Relaxed structures: In5AlN2Sb4

The amount of Ge in In5AlN2Sb4 was varied, by putting it in place of one In atom (site 3 of 5) in cells of 24 and 12 atoms. In each cell the atoms and the lattice relaxed.

Ge substituting for In (site 3 of 5) in In5AlN2Sb4 (Pm), 10% Ge, relaxed in r2SCAN:
24
Lattice="0 8.4306 0 -7.3111 -4.2153 -0.0322 0.0449 -4.2153 10.1722" pbc="T T T"
Al -3.6 -2.108 0.225
Al -3.645 2.108 0.206
Sb -1.089 2.108 0.581
Sb -1.047 6.323 0.772
Sb -4.932 -0.009 0.998
Sb -4.932 4.224 0.998
In -0.829 2.108 3.382
Ge -0.801 6.323 3.512
In -5.4 -4.155 3.808
In -5.4 -0.06 3.808
Sb -2.415 -0.08 4.152
Sb -2.415 4.296 4.152
N -6.227 -2.108 4.426
N -6.401 2.108 4.357
In -6.387 -6.323 6.601
In -6.36 -2.108 6.61
In -2.026 -0.019 6.91
In -2.026 4.235 6.91
N -7.189 -4.204 7.299
N -7.189 -0.011 7.299
Sb -3.655 2.108 7.733
Sb -3.691 -2.108 7.756
In -7.102 -4.195 9.473
In -7.102 -0.021 9.473

Ge substituting for In (site 3 of 5) in In5AlN2Sb4 (Pm), 10% Ge, relaxed in PBE:
24
Lattice="0 8.4522 0 -7.44 -4.2261 0.0042 -0.0056 -4.2261 10.2991" pbc="T T T"
Al -3.642 -2.113 0.238
Al -3.693 2.113 0.226
Sb -1.112 2.113 0.631
Sb -1.064 6.339 0.799
Sb -5.019 -0.013 1.023
Sb -5.019 4.239 1.023
In -0.878 2.113 3.47
Ge -0.823 6.339 3.568
In -5.529 -4.167 3.87
In -5.529 -0.059 3.87
Sb -2.503 -0.094 4.203
Sb -2.503 4.32 4.203
N -6.526 2.113 4.442
N -6.365 -2.113 4.52
In -6.533 -6.339 6.716
In -6.507 -2.113 6.732
In -2.083 -0.022 6.987
In -2.083 4.248 6.987
N -7.36 -4.217 7.434
N -7.36 -0.009 7.434
Sb -3.79 -2.113 7.881
Sb -3.751 2.113 7.85
In -7.274 -4.211 9.621
In -7.274 -0.015 9.621

Ge substituting for In (site 3 of 5) in In5AlN2Sb4 (Pm), 20% Ge, relaxed in r2SCAN:
12
Lattice="0 4.2032 0 7.3696 0 -0.0314 0.0433 0 -10.0431" pbc="T T T"
Al 3.782 2.102 -9.838
Sb 6.345 2.102 -9.346
Sb 2.478 0 -9.035
Ge 6.583 2.102 -6.648
In 1.879 0 -6.243
Sb 5.001 0 -6.025
N 0.903 2.102 -5.726
In 0.891 2.102 -3.476
In 5.322 0 -3.249
N 0.097 0 -2.786
Sb 3.658 2.102 -2.445
In 0.19 0 -0.62

Ge substituting for In (site 3 of 5) in In5AlN2Sb4 (Pm), 20% Ge, relaxed in PBE:
12
Lattice="0 4.1951 0 7.5315 0 -0.086 0.1181 0 -10.1703" pbc="T T T"
Al 3.949 2.098 -9.999
Sb 6.542 2.098 -9.49
Sb 2.595 0 -9.161
Ge 6.785 2.098 -6.764
In 1.976 0 -6.314
Sb 5.145 0 -6.176
N 0.962 2.098 -5.795
In 0.931 2.098 -3.52
In 5.475 0 -3.367
N 0.104 0 -2.815
Sb 3.755 2.098 -2.501
In 0.206 0 -0.635
